Orthorhombic CsRb3Au4O4 from first principles

This crystal was modelled from RbAuO (I4/mmm) by replacing 25% of the Rb by Cs in an ordered pattern.

The geometry is from HSE06 (420 eV cutoff) under symmetry constraints. Values from r2SCAN, the machine-learned potential MACE-MPA-0 and PBEsol follow a separate relaxation.

Computing times, on virtual CPUs of a shared AMD EPYC server
Method | k-points | One run
HSE06 | 3×3×3 | 1.7 min on 2 CPUs
PBEsol | 5×5×5 | 97 s on 1 CPU
r2SCAN | 5×5×5 | 2.8 min on 1 CPU
MACE-MPA-0 | n/a | under 1 s on 1 CPU
One run is the wall time to compute the 12-atom cell from scratch, at fixed geometry with those k-points, plus any analysis of its bands, orbitals and charges, which differs between methods. Semilocal runs correct the energies, forces and stresses of HSE06 for a coarse k-mesh, and a single run's time leaves them out.

The HSE06 k-mesh is coarse, which can put its gap about 0.05 eV off.

Property | HSE06 | r2SCAN | MACE-MPA-0 | PBEsol
Band gap (eV) | 2.66 | 1.77 | n/a | 1.32
Formation energy (eV/atom) | −0.797 | −0.936 | −0.928 | −0.829
Volume per atom (Å³) | 25.49 | 24.88 | 26.14 | 24.23
Mean static permittivity | n/a | n/a | n/a | 7.4
Bulk modulus (GPa) | 26 | 29 | 25 | 28
Harmonic-mean electron mass (m_e) | n/a | 0.367 | n/a | 0.331
Mean electronic permittivity | n/a | n/a | n/a | 4.05
Shear modulus (GPa) | 11 | 12 | 10 | 12

At 0 K, PBEsol finds no imaginary vibration at the zone centre. Its HSE06 energy of mixing from RbAuO and CsAuO in the I4/mmm structure is +5 meV/atom.

The crystal is orthorhombic (Imm2). Its primitive cell in POSCAR format:
CsRb3Au4O4
1.0
-5.0193 5.0879 2.9949
5.0193 -5.0879 2.9949
5.0193 5.0879 -2.9949
O Cs Rb Au
4 1 3 4
Direct
0.5 0.2157 0.7157
0.5 0.7859 0.2859
0.2188 0.5014 0.7203
0.7812 0.5014 0.2826
0 0.2993 0.2993
0 0.6894 0.6894
0.3097 0.0008 0.3105
0.6903 0.0008 0.6911
0.3544 0.3535 0.7079
0.6466 0.6491 0.2957
0.3534 0.6491 0.0025
0.6456 0.3535 0.999

Cs has 4 O at 3.00 to 3.01 Å; Rb has 4 O at 2.90 to 3.01 Å.